Monoclinic CsKLaBiTe4 from first principles

CsKLaBiTe4 was derived from Cs2LaBiSe4 (P2/m) by replacing 50% of the Cs by K in an ordered pattern, then replacing Se by Te.

The geometry is from HSE06 (VASP, 450 eV cutoff) under symmetry constraints. Values from r2SCAN (VASP) and the machine-learned potential PET-OMat-S+D3(BJ) follow a separate relaxation.

Computing times, on virtual CPUs of a shared Intel Xeon server
Method | k-points | One run
HSE06 (VASP) | 2×4×2 | 5 min on 12 CPUs
r2SCAN (VASP) | 3×6×3 | 5.8 min on 1 CPU
r2SCAN+D3(BJ) (VASP) | 3×6×3 | 8.8 min on 1 CPU
mBEEF (VASP) | 3×6×3 | 3.5 min on 2 CPUs
sX-LDA (VASP) | 2×3×2 | 2.9 min on 8 CPUs
PET-OMat-S+D3(BJ) | n/a | under 1 s on 1 CPU
One run is the wall time to compute the 8-atom cell from scratch, at fixed geometry with those k-points, plus any analysis of its bands, orbitals and charges, which differs between methods. Semilocal runs correct the energies, forces and stresses of HSE06 (VASP) for a coarse k-mesh, and a single run's time leaves them out.

Spin-orbit coupling is left out of the properties listed below, though the crystal holds Bi and Te. The HSE06 k-mesh is coarse, which can put its gap about 0.05 eV off.

{"space_group": "P2/m (No. 10)", "abc_angstrom": [8.109, 4.664, 9.052], "angles": [90, 107.37, 90], "sites": [["Te", "2m", 0.2369, 0, 0.7006], ["Te", "2n", 0.2695, 0.5, 0.299], ["K", "1a", 0, 0, 0], ["Cs", "1e", 0.5, 0.5, 0], ["La", "1f", 0, 0.5, 0.5], ["Bi", "1g", 0.5, 0, 0.5]]}

Cs has 6 Te at 3.72 to 3.73 Å; K has 6 Te at 3.74 to 3.76 Å; La has 6 Te at 3.22 to 3.23 Å.

Property | Method and value
Band gap (eV) | HSE06 gives 1.98, r2SCAN gives 1.67
Formation energy (eV/atom) | HSE06 gives −1.172, r2SCAN gives −1.223, PET-OMat-S+D3(BJ) gives −1.019
Volume per atom (Å³) | HSE06 gives 40.85, r2SCAN gives 41.18, PET-OMat-S+D3(BJ) gives 39.60
Bulk modulus (GPa) | PET-OMat-S+D3(BJ) gives 27
Harmonic-mean hole mass (m_e) | HSE06 gives 0.55, r2SCAN gives 0.59

In HSE06 the gap is indirect; the valence edge is mainly Te p; the conduction edge is mainly Bi p.

At 0 K, PET-OMat-S+D3(BJ) finds no imaginary vibration in a supercell of 64 atoms.